Computed properties of Cd2Ge2PBi2As (P1)

This crystal was built from Cd2Ge2PAs3 (C2) by replacing 66.7% of the As by Bi in an ordered pattern, then rearranging the As and Bi atoms into a pattern of space group P1.

We optimised the atoms and lattice with plane-wave r2SCAN in VASP. For comparison we relaxed it with PBEsol (GPAW) and the machine-learned potential SevenNet-l3i5.

Computing times, on virtual CPUs of a shared Intel Xeon server
Method | k-points | One run
r2SCAN (VASP) | 5×5×4 | not given
r2SCAN (GPAW) | 5×5×4 | 16 min on 8 CPUs
PBEsol (GPAW) | 5×5×4 | 5.2 min on 8 CPUs
v2-sregTM (VASP) | 5×5×4 | not given
SevenNet-l3i5 | n/a | under 1 s on 1 CPU
One run is the wall time to compute the 16-atom cell from scratch, at fixed geometry with those k-points, plus any analysis of its bands, orbitals and charges, which differs between methods.

The formation energy's elemental references include orthorhombic P.

The crystal is triclinic (P1). Its primitive cell in extended XYZ format, in Å:
16
Lattice="6.607 -3.116 0.0857 3.8709 3.1869 5.5655 -2.8142 -6.3285 5.4708" pbc="T T T"
P 2.441 -4.843 8.309
P 5.222 -4.957 2.904
Ge 4.302 -6.099 7.585
Ge 0.555 -3.114 2.242
Ge 3.357 0.237 3.433
Ge 3.246 -6.165 3.562
As 3.803 -7.533 5.591
As 1.264 -4.707 4.02
Bi 3.713 -1.396 5.593
Bi 7.877 -1.321 4.209
Bi 2.589 -1.457 1.434
Bi 6.459 -4.564 7
Cd 5.757 -3.15 4.605
Cd 2.953 -2.986 10.105
Cd 1.739 -3.494 6.293
Cd 4.904 -3.132 1.048

Formation energy (eV/atom): r2SCAN gives 0.033, PBEsol gives 0.086, SevenNet-l3i5 gives 0.048
Volume per atom (Å³): r2SCAN gives 28.83, PBEsol gives 28.22, SevenNet-l3i5 gives 29.95
Bulk modulus (GPa): SevenNet-l3i5 gives 37

It has no band gap in r2SCAN.

At 0 K, SevenNet-l3i5 finds no imaginary vibration at the zone centre. In r2SCAN another ordering, of space group P1, lies 21 meV/atom lower.